Relaxed structures: SnGe4O9

In SnGe4O9, a fraction x of the Ge atoms was replaced by Si. Every composition used one cell of 14 atoms with 4 of these sites, and the atoms and the lattice relaxed.

SnGe4O9 (C2), relaxed in vdW-DF3-opt2 (Quantum ESPRESSO):
{"group": "C2", "cell": {"a": 7.377, "b": 11.483, "c": 4.678, "beta": 115.0}, "sites": [["Ge", "2a", 0, 0.6974, 0], ["Ge", "2b", 0, 0.5211, 0.5], ["Ge", "4c", 0.2207, 0.2988, 0.3188], ["O", "2a", 0, 0.2527, 0], ["O", "4c", 0.1047, 0.8274, 0.8435], ["O", "4c", 0.1353, 0.5854, 0.8694], ["O", "4c", 0.201, 0.4331, 0.4957], ["O", "4c", 0.2226, 0.6895, 0.3966], ["Sn", "2a", 0, 0.9974, 0]]}

SnGe4O9 (C2), relaxed in HSE06 (our DFT code):
{"group": "C2", "cell": {"a": 7.397, "b": 11.539, "c": 4.646, "beta": 114.76}, "sites": [["Ge", "2a", 0, 0.6962, 0], ["Ge", "2b", 0, 0.5197, 0.5], ["Ge", "4c", 0.2196, 0.299, 0.318], ["O", "2a", 0, 0.2596, 0], ["O", "4c", 0.1065, 0.8262, 0.8447], ["O", "4c", 0.1292, 0.5869, 0.8619], ["O", "4c", 0.1966, 0.4312, 0.4947], ["O", "4c", 0.2189, 0.6941, 0.3921], ["Sn", "2a", 0, 0.9866, 0]]}

SnGe4O9 (C2), relaxed in HISS (our DFT code):
{"group": "C2", "cell": {"a": 7.369, "b": 11.488, "c": 4.616, "beta": 114.63}, "sites": [["Ge", "2a", 0, 0.6957, 0], ["Ge", "2b", 0, 0.5189, 0.5], ["Ge", "4c", 0.2196, 0.299, 0.3176], ["O", "2a", 0, 0.2624, 0], ["O", "4c", 0.1068, 0.8259, 0.8448], ["O", "4c", 0.1269, 0.5872, 0.8591], ["O", "4c", 0.1953, 0.4303, 0.4946], ["O", "4c", 0.2174, 0.6952, 0.391], ["Sn", "2a", 0, 0.9849, 0]]}

SnSiGe3O9 (C2), relaxed in PBEsol (our DFT code):
{"group": "C2", "cell": {"a": 7.287, "b": 11.309, "c": 4.571, "beta": 114.41}, "sites": [["Ge", "2b", 0, 0.5256, 0.5], ["Ge", "4c", 0.2227, 0.2962, 0.3208], ["O", "2a", 0, 0.2515, 0], ["O", "4c", 0.1021, 0.8222, 0.8501], ["O", "4c", 0.1306, 0.5924, 0.8726], ["O", "4c", 0.2008, 0.4335, 0.4956], ["O", "4c", 0.2113, 0.6905, 0.3778], ["Si", "2a", 0, 0.6977, 0], ["Sn", "2a", 0, 0.9923, 0]]}

SnSiGe3O9 (C2), relaxed in HSE06 (our DFT code):
{"group": "C2", "cell": {"a": 7.318, "b": 11.387, "c": 4.543, "beta": 114.12}, "sites": [["Ge", "2b", 0, 0.5233, 0.5], ["Ge", "4c", 0.2213, 0.296, 0.3201], ["O", "2a", 0, 0.2563, 0], ["O", "4c", 0.1034, 0.8214, 0.849], ["O", "4c", 0.1247, 0.5935, 0.8647], ["O", "4c", 0.1969, 0.4319, 0.4927], ["O", "4c", 0.2106, 0.6944, 0.3736], ["Si", "2a", 0, 0.697, 0], ["Sn", "2a", 0, 0.9857, 0]]}

SnSiGe3O9 (C2), relaxed in HISS (our DFT code):
{"group": "C2", "cell": {"a": 7.293, "b": 11.34, "c": 4.516, "beta": 114.03}, "sites": [["Ge", "2b", 0, 0.5223, 0.5], ["Ge", "4c", 0.2212, 0.2959, 0.3198], ["O", "2a", 0, 0.259, 0], ["O", "4c", 0.1037, 0.8214, 0.8485], ["O", "4c", 0.1227, 0.5936, 0.8619], ["O", "4c", 0.1956, 0.431, 0.4929], ["O", "4c", 0.2097, 0.6954, 0.3729], ["Si", "2a", 0, 0.6966, 0], ["Sn", "2a", 0, 0.9841, 0]]}

SnSi2Ge2O9 (C2), relaxed in PBEsol (our DFT code):
{"group": "C2", "cell": {"a": 7.252, "b": 11.275, "c": 4.533, "beta": 115.44}, "sites": [["Ge", "2a", 0, 0.6979, 0], ["Ge", "2b", 0, 0.5172, 0.5], ["O", "2a", 0, 0.2677, 0], ["O", "4c", 0.119, 0.8261, 0.8512], ["O", "4c", 0.1389, 0.581, 0.8821], ["O", "4c", 0.1984, 0.4259, 0.4823], ["O", "4c", 0.2181, 0.6966, 0.42], ["Si", "4c", 0.2168, 0.3007, 0.3063], ["Sn", "2a", 0, 0.9935, 0]]}

SnSi2Ge2O9 (C2), relaxed in vdW-DF3-opt2 (Quantum ESPRESSO):
{"group": "C2", "cell": {"a": 7.27, "b": 11.324, "c": 4.532, "beta": 115.27}, "sites": [["Ge", "2a", 0, 0.6984, 0], ["Ge", "2b", 0, 0.5159, 0.5], ["O", "2a", 0, 0.2669, 0], ["O", "4c", 0.1186, 0.8256, 0.8494], ["O", "4c", 0.1383, 0.581, 0.8805], ["O", "4c", 0.1984, 0.4261, 0.4807], ["O", "4c", 0.2205, 0.6966, 0.4186], ["Si", "4c", 0.2164, 0.3003, 0.3067], ["Sn", "2a", 0, 0.9966, 0]]}

SnSi2Ge2O9 (C2), relaxed in HSE06 (our DFT code):
{"group": "C2", "cell": {"a": 7.259, "b": 11.399, "c": 4.498, "beta": 115.09}, "sites": [["Ge", "2a", 0, 0.6974, 0], ["Ge", "2b", 0, 0.5148, 0.5], ["O", "2a", 0, 0.2696, 0], ["O", "4c", 0.1203, 0.8248, 0.851], ["O", "4c", 0.1333, 0.5829, 0.873], ["O", "4c", 0.1949, 0.4249, 0.4783], ["O", "4c", 0.2181, 0.7009, 0.4149], ["Si", "4c", 0.215, 0.3006, 0.3059], ["Sn", "2a", 0, 0.9871, 0]]}

SnSi2Ge2O9 (C2), relaxed in HISS (our DFT code):
{"group": "C2", "cell": {"a": 7.232, "b": 11.353, "c": 4.473, "beta": 114.99}, "sites": [["Ge", "2a", 0, 0.697, 0], ["Ge", "2b", 0, 0.5143, 0.5], ["O", "2a", 0, 0.2706, 0], ["O", "4c", 0.1204, 0.8247, 0.8514], ["O", "4c", 0.1312, 0.5833, 0.8703], ["O", "4c", 0.1939, 0.4244, 0.4785], ["O", "4c", 0.2165, 0.7018, 0.4137], ["Si", "4c", 0.215, 0.3005, 0.3056], ["Sn", "2a", 0, 0.9856, 0]]}

SnSi3GeO9 (C2), relaxed in PBEsol (our DFT code):
{"group": "C2", "cell": {"a": 7.151, "b": 11.248, "c": 4.464, "beta": 114.81}, "sites": [["Ge", "2a", 0, 0.6962, 0], ["O", "2a", 0, 0.2643, 0], ["O", "4c", 0.1159, 0.8267, 0.8397], ["O", "4c", 0.1247, 0.5805, 0.8463], ["O", "4c", 0.1841, 0.4279, 0.4746], ["O", "4c", 0.2305, 0.6997, 0.4052], ["Si", "2b", 0, 0.5113, 0.5], ["Si", "4c", 0.2134, 0.3005, 0.3126], ["Sn", "2a", 0, 0.9945, 0]]}

SnSi3GeO9 (C2), relaxed in HSE06 (our DFT code):
{"group": "C2", "cell": {"a": 7.169, "b": 11.317, "c": 4.437, "beta": 114.49}, "sites": [["Ge", "2a", 0, 0.6954, 0], ["O", "2a", 0, 0.2666, 0], ["O", "4c", 0.1179, 0.8258, 0.8407], ["O", "4c", 0.1199, 0.5811, 0.8413], ["O", "4c", 0.1814, 0.4271, 0.473], ["O", "4c", 0.2278, 0.703, 0.4025], ["Si", "2b", 0, 0.5105, 0.5], ["Si", "4c", 0.2117, 0.3009, 0.3114], ["Sn", "2a", 0, 0.9886, 0]]}

SnSi3GeO9 (C2), relaxed in HISS (our DFT code):
{"group": "C2", "cell": {"a": 7.144, "b": 11.272, "c": 4.414, "beta": 114.4}, "sites": [["Ge", "2a", 0, 0.695, 0], ["O", "2a", 0, 0.2678, 0], ["O", "4c", 0.118, 0.8256, 0.8413], ["O", "4c", 0.1184, 0.5813, 0.8399], ["O", "4c", 0.1811, 0.4267, 0.4737], ["O", "4c", 0.2259, 0.7038, 0.4016], ["Si", "2b", 0, 0.5104, 0.5], ["Si", "4c", 0.2117, 0.3009, 0.311], ["Sn", "2a", 0, 0.9871, 0]]}

SnSi4O9 (C2), relaxed in vdW-DF3-opt2 (Quantum ESPRESSO):
{"group": "C2", "cell": {"a": 7.074, "b": 11.098, "c": 4.382, "beta": 114.17}, "sites": [["O", "2a", 0, 0.2601, 0], ["O", "4c", 0.1118, 0.8211, 0.8428], ["O", "4c", 0.1203, 0.5866, 0.8493], ["O", "4c", 0.1847, 0.4289, 0.4715], ["O", "4c", 0.2231, 0.699, 0.3872], ["Si", "2a", 0, 0.6974, 0], ["Si", "2b", 0, 0.5148, 0.5], ["Si", "4c", 0.2157, 0.2974, 0.3155], ["Sn", "2a", 0, 0.9984, 0]]}
